Relaxed structures: LiGaS2

Films of LiGaS2 with (010) faces were cut to different thicknesses. Each has the bulk's composition, and bare surfaces. The in-plane lattice was held at the bulk's, and all atoms relaxed.

LiGaS2 (Pna21), relaxed in PBEsol (GPAW):
{"group": "Pna2_1", "cell": {"a": 6.545, "b": 7.894, "c": 6.245}, "sites": [["Ga", "4a", 0.0736, 0.874, 0.6221], ["Li", "4a", 0.0855, 0.3783, 0.6177], ["S", "4a", 0.0671, 0.8816, 0.9908], ["S", "4a", 0.0929, 0.3652, 0.0056]]}

The (010) surface of LiGaS2 (Pna21), 3.9 Å film, relaxed in PBEsol (GPAW):
8
Lattice="6.2446 0 0 0 6.5451 0 0 0 15.0774" pbc="T T F"
S 0.225 3.001 6.255
S 3.203 0.455 6.558
Li 5.503 0.999 7.078
Ga 2.082 2.336 7.136
Ga 2.082 5.609 7.942
Li 5.503 4.272 7.999
S 3.203 3.728 8.52
S 0.225 6.274 8.823

The (010) surface of LiGaS2 (Pna21), 7.9 Å film, relaxed in PBEsol (GPAW):
16
Lattice="6.2446 0 0 0 6.5451 0 0 0 19.0243" pbc="T T F"
S 0.125 3.045 6.238
S 3.076 0.574 6.625
Li 5.488 0.9 6.692
Ga 2.051 2.54 7.06
Li 5.611 3.823 8.349
S 3.174 3.854 8.533
Ga 2.407 6.034 8.528
S 0.095 6.13 8.555
S 3.217 0.415 10.47
Ga 5.529 0.511 10.496
S 0.052 2.692 10.491
Li 2.489 2.722 10.675
Ga 5.173 4.005 11.964
Li 2.366 5.645 12.332
S 6.199 5.971 12.399
S 3.248 3.5 12.786

The (010) surface of LiGaS2 (Pna21), 11.8 Å film, relaxed in PBEsol (GPAW):
24
Lattice="6.2446 0 0 0 6.5451 0 0 0 22.9712" pbc="T T F"
S 0.066 3.024 6.274
S 3.041 0.554 6.591
Li 5.449 0.871 6.719
Ga 2.02 2.522 7.022
Li 5.605 3.791 8.421
S 3.169 3.844 8.466
Ga 2.396 6.017 8.505
S 0.088 6.101 8.576
S 3.228 0.423 10.425
Ga 5.535 0.467 10.522
S 0.005 2.66 10.55
Li 2.441 2.699 10.517
Ga 5.535 3.74 12.45
S 0.005 5.932 12.422
S 3.228 3.695 12.546
Li 2.441 5.971 12.454
S 0.088 2.828 14.395
S 3.169 0.571 14.505
Ga 2.396 2.744 14.467
Li 5.605 0.519 14.55
Ga 2.02 5.795 15.949
Li 5.449 4.144 16.252
S 3.041 3.827 16.381
S 0.066 6.296 16.697

The (010) surface of LiGaS2 (Pna21), 15.8 Å film, relaxed in PBEsol (GPAW):
32
Lattice="6.2446 0 0 0 6.5451 0 0 0 26.9181" pbc="T T F"
S 0.056 3.043 6.262
S 3.029 0.573 6.598
Li 5.439 0.89 6.697
Ga 2.005 2.54 7.023
Li 5.586 3.807 8.407
S 3.151 3.861 8.471
Ga 2.377 6.034 8.51
S 0.069 6.117 8.553
S 3.206 0.43 10.438
Ga 5.512 0.483 10.495
Li 2.428 2.712 10.527
S 6.236 2.673 10.532
Ga 5.536 3.757 12.436
S 0.007 5.943 12.381
Li 2.431 5.991 12.502
S 3.233 3.718 12.554
Li 5.554 0.555 14.416
S 0.111 2.827 14.364
S 3.129 0.602 14.537
Ga 2.414 2.789 14.482
Li 5.551 3.833 16.391
S 3.113 3.872 16.386
Ga 2.39 6.063 16.423
S 0.084 6.115 16.48
S 3.191 0.428 18.365
Ga 5.499 0.511 18.408
S 0.028 2.685 18.447
Li 2.463 2.738 18.511
Ga 5.127 4.005 19.895
Li 2.317 5.655 20.221
S 6.152 5.972 20.32
S 3.179 3.502 20.656
